Relaxed structures: Sr2MnWO6

Biaxial strain was applied to Sr2MnWO6 in the (100) plane. Positive strain is tensile. The atoms and the rest of the lattice relaxed, so that the only stress is the imposed one.

Sr2MnWO6 (P21/c), spin-polarized, not the ground state, relaxed in HSE06:
{"group": "P2_1/c", "cell": {"a": 5.667, "b": 5.691, "c": 9.803, "beta": 125.22}, "sites": [["Mn", "2a", 0, 0, 0], ["O", "4e", 0.2018, 0.514, 0.7656], ["O", "4e", 0.2665, 0.2032, 0.5321], ["O", "4e", 0.3341, 0.7332, 0.5347], ["Sr", "4e", 0.2544, 0.5284, 0.2494], ["W", "2d", 0.5, 0, 0.5]]}

Sr2MnWO6 (P21/c), spin-polarized, not the ground state, relaxed in r2SCAN+rVV10:
{"group": "P2_1/c", "cell": {"a": 5.652, "b": 5.651, "c": 9.765, "beta": 125.28}, "sites": [["Mn", "2a", 0, 0, 0], ["O", "4e", 0.2009, 0.5114, 0.7633], ["O", "4e", 0.2656, 0.2069, 0.5319], ["O", "4e", 0.329, 0.7316, 0.5332], ["Sr", "4e", 0.2537, 0.5256, 0.2495], ["W", "2d", 0.5, 0, 0.5]]}

Sr2MnWO6 (P21/c), +0.8% biaxial strain in the (100) plane, spin-polarized, not the ground state, relaxed in HSE06:
{"group": "P2_1/c", "cell": {"a": 5.655, "b": 5.737, "c": 9.775, "beta": 124.69}, "sites": [["Mn", "2a", 0, 0, 0], ["O", "4e", 0.202, 0.7004, 0.9694], ["O", "4e", 0.267, 0.2334, 0.9659], ["O", "4e", 0.3296, 0.5153, 0.7657], ["Sr", "4e", 0.2425, 0.5312, 0.2487], ["W", "2d", 0.5, 0, 0.5]]}

Sr2MnWO6 (P21/c), +0.8% biaxial strain in the (100) plane, spin-polarized, not the ground state, relaxed in PBEsol:
{"group": "P2_1/c", "cell": {"a": 5.612, "b": 5.694, "c": 9.694, "beta": 124.73}, "sites": [["Mn", "2a", 0, 0, 0], ["O", "4e", 0.1967, 0.7029, 0.968], ["O", "4e", 0.2638, 0.2292, 0.9653], ["O", "4e", 0.3278, 0.5151, 0.7621], ["Sr", "4e", 0.242, 0.5326, 0.2487], ["W", "2d", 0.5, 0, 0.5]]}

Sr2MnWO6 (P21/c), +0.8% biaxial strain in the (100) plane, spin-polarized, not the ground state, relaxed in r2SCAN:
{"group": "P2_1/c", "cell": {"a": 5.656, "b": 5.721, "c": 9.769, "beta": 124.72}, "sites": [["Mn", "2a", 0, 0, 0], ["O", "4e", 0.2019, 0.7033, 0.9698], ["O", "4e", 0.2656, 0.2323, 0.9675], ["O", "4e", 0.3261, 0.5132, 0.7639], ["Sr", "4e", 0.2432, 0.5288, 0.2489], ["W", "2d", 0.5, 0, 0.5]]}

Sr2MnWO6 (P21/c), +0.8% biaxial strain in the (100) plane, spin-polarized, not the ground state, relaxed in r2SCAN+rVV10:
{"group": "P2_1/c", "cell": {"a": 5.638, "b": 5.696, "c": 9.736, "beta": 124.72}, "sites": [["Mn", "2a", 0, 0, 0], ["O", "4e", 0.2011, 0.7038, 0.9696], ["O", "4e", 0.2654, 0.2315, 0.9678], ["O", "4e", 0.3255, 0.5125, 0.7633], ["Sr", "4e", 0.2433, 0.5282, 0.2489], ["W", "2d", 0.5, 0, 0.5]]}

Sr2MnWO6 (P21/c), +1.6% biaxial strain in the (100) plane, spin-polarized, not the ground state, relaxed in HSE06:
{"group": "P2_1/c", "cell": {"a": 5.646, "b": 5.783, "c": 9.735, "beta": 124.05}, "sites": [["Mn", "2a", 0, 0, 0], ["O", "4e", 0.202, 0.6983, 0.9706], ["O", "4e", 0.2684, 0.2342, 0.9663], ["O", "4e", 0.3304, 0.5164, 0.7659], ["Sr", "4e", 0.2405, 0.5337, 0.248], ["W", "2d", 0.5, 0, 0.5]]}

Sr2MnWO6 (P21/c), +1.6% biaxial strain in the (100) plane, spin-polarized, not the ground state, relaxed in PBEsol:
{"group": "P2_1/c", "cell": {"a": 5.601, "b": 5.739, "c": 9.652, "beta": 124.06}, "sites": [["Mn", "2a", 0, 0, 0], ["O", "4e", 0.1965, 0.7006, 0.9692], ["O", "4e", 0.2655, 0.2299, 0.9657], ["O", "4e", 0.3285, 0.5163, 0.7623], ["Sr", "4e", 0.2398, 0.5353, 0.2481], ["W", "2d", 0.5, 0, 0.5]]}

Sr2MnWO6 (P21/c), +1.6% biaxial strain in the (100) plane, spin-polarized, not the ground state, relaxed in r2SCAN:
{"group": "P2_1/c", "cell": {"a": 5.646, "b": 5.767, "c": 9.729, "beta": 124.07}, "sites": [["Mn", "2a", 0, 0, 0], ["O", "4e", 0.2017, 0.701, 0.971], ["O", "4e", 0.2673, 0.2329, 0.9681], ["O", "4e", 0.3266, 0.5143, 0.7641], ["Sr", "4e", 0.2412, 0.5313, 0.2483], ["W", "2d", 0.5, 0, 0.5]]}

Sr2MnWO6 (P21/c), +1.6% biaxial strain in the (100) plane, spin-polarized, not the ground state, relaxed in r2SCAN+rVV10:
{"group": "P2_1/c", "cell": {"a": 5.627, "b": 5.742, "c": 9.696, "beta": 124.06}, "sites": [["Mn", "2a", 0, 0, 0], ["O", "4e", 0.2008, 0.7014, 0.9709], ["O", "4e", 0.2674, 0.232, 0.9685], ["O", "4e", 0.3259, 0.5135, 0.7635], ["Sr", "4e", 0.2414, 0.5306, 0.2484], ["W", "2d", 0.5, 0, 0.5]]}

Sr2MnWO6 (P21/c), +2.4% biaxial strain in the (100) plane, spin-polarized, not the ground state, relaxed in HSE06:
{"group": "P2_1/c", "cell": {"a": 5.639, "b": 5.828, "c": 9.698, "beta": 123.43}, "sites": [["Mn", "2a", 0, 0, 0], ["O", "4e", 0.2022, 0.6967, 0.9717], ["O", "4e", 0.2692, 0.2353, 0.9664], ["O", "4e", 0.3317, 0.5176, 0.7661], ["Sr", "4e", 0.2386, 0.5361, 0.2473], ["W", "2d", 0.5, 0, 0.5]]}

Sr2MnWO6 (P21/c), +2.4% biaxial strain in the (100) plane, spin-polarized, not the ground state, relaxed in PBEsol:
{"group": "P2_1/c", "cell": {"a": 5.592, "b": 5.784, "c": 9.614, "beta": 123.42}, "sites": [["Mn", "2a", 0, 0, 0], ["O", "4e", 0.1966, 0.6989, 0.9703], ["O", "4e", 0.2665, 0.2309, 0.9659], ["O", "4e", 0.3296, 0.5174, 0.7625], ["Sr", "4e", 0.2377, 0.5377, 0.2475], ["W", "2d", 0.5, 0, 0.5]]}

Sr2MnWO6 (P21/c), +2.4% biaxial strain in the (100) plane, spin-polarized, not the ground state, relaxed in r2SCAN:
{"group": "P2_1/c", "cell": {"a": 5.638, "b": 5.812, "c": 9.692, "beta": 123.44}, "sites": [["Mn", "2a", 0, 0, 0], ["O", "4e", 0.2017, 0.6992, 0.9721], ["O", "4e", 0.2685, 0.2338, 0.9683], ["O", "4e", 0.3277, 0.5154, 0.7643], ["Sr", "4e", 0.2392, 0.5337, 0.2477], ["W", "2d", 0.5, 0, 0.5]]}

Sr2MnWO6 (P21/c), +2.4% biaxial strain in the (100) plane, spin-polarized, not the ground state, relaxed in r2SCAN+rVV10:
{"group": "P2_1/c", "cell": {"a": 5.619, "b": 5.787, "c": 9.657, "beta": 123.42}, "sites": [["Mn", "2a", 0, 0, 0], ["O", "4e", 0.2008, 0.6996, 0.9719], ["O", "4e", 0.2686, 0.2329, 0.9688], ["O", "4e", 0.3268, 0.5146, 0.7637], ["Sr", "4e", 0.2394, 0.5329, 0.2479], ["W", "2d", 0.5, 0, 0.5]]}

Sr2MnWO6 (P21/c), +2.4% biaxial strain in the (100) plane, other dimensions held, spin-polarized, not the ground state, relaxed in HSE06:
{"group": "P2_1/c", "cell": {"a": 5.712, "b": 5.828, "c": 9.845, "beta": 124.28}, "sites": [["Mn", "2a", 0, 0, 0], ["O", "4e", 0.2047, 0.6982, 0.9708], ["O", "4e", 0.2683, 0.2362, 0.9657], ["O", "4e", 0.3315, 0.5174, 0.7672], ["Sr", "4e", 0.2411, 0.534, 0.2478], ["W", "2d", 0.5, 0, 0.5]]}

Sr2MnWO6 (P21/c), +2.4% biaxial strain in the (100) plane, other dimensions held, spin-polarized, not the ground state, relaxed in PBEsol:
{"group": "P2_1/c", "cell": {"a": 5.671, "b": 5.784, "c": 9.759, "beta": 124.32}, "sites": [["Mn", "2a", 0, 0, 0], ["O", "4e", 0.1996, 0.7006, 0.9694], ["O", "4e", 0.2653, 0.2321, 0.965], ["O", "4e", 0.3297, 0.5172, 0.7636], ["Sr", "4e", 0.2404, 0.5352, 0.2479], ["W", "2d", 0.5, 0, 0.5]]}

Sr2MnWO6 (P21/c), +2.4% biaxial strain in the (100) plane, other dimensions held, spin-polarized, not the ground state, relaxed in r2SCAN:
{"group": "P2_1/c", "cell": {"a": 5.714, "b": 5.812, "c": 9.838, "beta": 124.31}, "sites": [["Mn", "2a", 0, 0, 0], ["O", "4e", 0.2045, 0.701, 0.9711], ["O", "4e", 0.2671, 0.235, 0.9674], ["O", "4e", 0.3279, 0.5152, 0.7654], ["Sr", "4e", 0.2418, 0.5314, 0.2482], ["W", "2d", 0.5, 0, 0.5]]}

Sr2MnWO6 (P21/c), +2.4% biaxial strain in the (100) plane, other dimensions held, spin-polarized, not the ground state, relaxed in r2SCAN+rVV10:
{"group": "P2_1/c", "cell": {"a": 5.697, "b": 5.787, "c": 9.805, "beta": 124.32}, "sites": [["Mn", "2a", 0, 0, 0], ["O", "4e", 0.2038, 0.7016, 0.9709], ["O", "4e", 0.267, 0.2341, 0.9678], ["O", "4e", 0.3272, 0.5144, 0.7648], ["Sr", "4e", 0.242, 0.5303, 0.2483], ["W", "2d", 0.5, 0, 0.5]]}
